Computed properties of HfZr3CN3 (Pm-3m)

The starting structure is a calculated one, made by putting other elements into a structure from the Materials Project or the Crystallography Open Database and relaxing it with the learned potential PET-OMat.

Method
PBEsol: plane-wave DFT, gave the structure
HSE06: hybrid DFT, relaxed for itself

Computing times, on virtual CPUs of a shared AMD EPYC server
Method | k-points | One run
PBEsol | 8×8×8 | 20 s on 1 CPU
r2SCAN | 8×8×8 | 34 s on 1 CPU
HSE06 | 7×7×7 | 56 s on 4 CPUs
HSE03 | 7×7×7 | 50 s on 4 CPUs
One run is the wall time to compute the 8-atom cell from scratch, at fixed geometry with those k-points, plus any analysis of its bands, orbitals and charges, which differs between methods.

The formation energy's elemental references include diamond-cubic C. The resistivity is only the part that phonons cause in a perfect, ordered crystal, by the Boltzmann equation with harmonic phonons and no thermal expansion. In tests, half of 74 compounds measured 1.1 to 2 times r2SCAN's value, or 1.2 to 2.1 times PBEsol's, in part from their defects. A quarter measured more, carbides often several times as much, and a few about a third less than was computed. Spin-orbit coupling is left out, and can matter with Hf: in tests with Ta, W, Re, Ir and Pt, leaving it out put the resistivity 4 to 36% low. HSE06 tends to make a metal's bands too wide and its moments too large, so a GGA is often nearer to measurement.

Structure
The crystal is cubic (Pm-3m). Its primitive cell in extended XYZ format, in Å:
8
Lattice="4.5688 0 0 0 4.5688 0 0 0 4.5688" pbc="T T T"
C 2.284 2.284 2.284
N 2.284 0 0
N 0 2.284 0
N 0 0 2.284
Zr 0 2.284 2.284
Zr 2.284 0 2.284
Zr 2.284 2.284 0
Hf 0 0 0

Properties
Method | Formation energy (eV/atom) | Volume per atom (Å³) | Resistivity from phonons at 300 K (mean over directions), in μΩ cm | Bulk modulus (GPa)
PBEsol | −1.701 | 11.92 | 13.1 | 266
HSE06 | −1.662 | 12.04 | n/a | 270

It has no band gap in PBEsol, and the states at the Fermi level are mainly Zr d. It has none in HSE06 or HSE03 either.

Stability
At 0 K, PBEsol finds no imaginary vibration in a supercell of 216 atoms, though r2SCAN in a DFT program finds an imaginary vibration in a supercell of 216 atoms, which may only come from too few k-points.